Tetragonal Lu3ScS4F4 from first principles

This crystal was built from YSF (P4/nmm) by replacing Y by Sc, then replacing 75% of the Sc by Lu in an ordered pattern.

HSE06: hybrid DFT (our DFT code), gave the structure
r2SCAN: meta-GGA DFT (our DFT code), relaxed for itself
PBE0+SOC: hybrid DFT (our DFT code), relaxed for itself
SevenNet-0+D3(BJ): machine-learned potential, relaxed for itself

Computing times, on virtual CPUs of a shared AMD EPYC server
Method | k-points | One run
HSE06 (our DFT code) | 5×5×5 | 87 s on 4 CPUs
r2SCAN (our DFT code) | 5×5×5 | 57 s on 1 CPU
MVS (VASP) | 5×5×5 | not given
PBE0+SOC (our DFT code) | 3×3×3 | 3.9 min on 4 CPUs
SevenNet-0+D3(BJ) | n/a | under 1 s on 1 CPU
One run is the wall time to compute the 12-atom cell from scratch, at fixed geometry with those k-points, plus any analysis of its bands, orbitals and charges, which differs between methods. Semilocal runs correct the energies, forces and stresses of PBE0+SOC (our DFT code) for a coarse k-mesh, and a single run's time leaves them out.

The formation energy's elemental references include the S8 molecule. PBE0 is a global hybrid on PBE. PBE0 typically makes a semiconductor's gap 0.5 eV too wide.

The crystal is tetragonal (I4mm). Its primitive cell in extended XYZ format, in Å:
12
Lattice="-3.6616 3.6616 0 -3.6616 -3.6616 0 3.6616 0 6.7306" pbc="T T T"
F 0 -3.651 6.725
F 0 -0.011 6.725
F 1.82 -1.831 6.725
F -1.82 -1.831 6.725
S 1.831 0 4.337
S -1.831 0 4.337
S -3.662 -1.831 2.415
S -3.662 1.831 2.452
Lu -5.492 0 1.523
Lu -1.831 0 1.523
Lu 0 1.831 5.207
Sc 0 -1.831 5.15

Property | HSE06 | r2SCAN | PBE0+SOC | SevenNet-0+D3(BJ)
Band gap (eV) | 2.04 | 1.47 | 2.66 | n/a
Formation energy (eV/atom) | −3.055 | −3.182 | n/a | −3.028
Volume per atom (Å³) | 15.04 | 14.95 | 15.01 | 14.68
Bulk modulus (GPa) | n/a | n/a | 119 | 115
Harmonic-mean electron mass (m_e) | n/a | 0.454 | n/a | n/a
Shear modulus (GPa) | n/a | n/a | 55 | 48

In HSE06 the gap is direct in this ordered cell.

At 0 K, HSE06 finds no imaginary vibration at the zone centre. Its HSE06 energy of mixing from ScSF and LuSF in the P4/nmm structure is +11 meV/atom.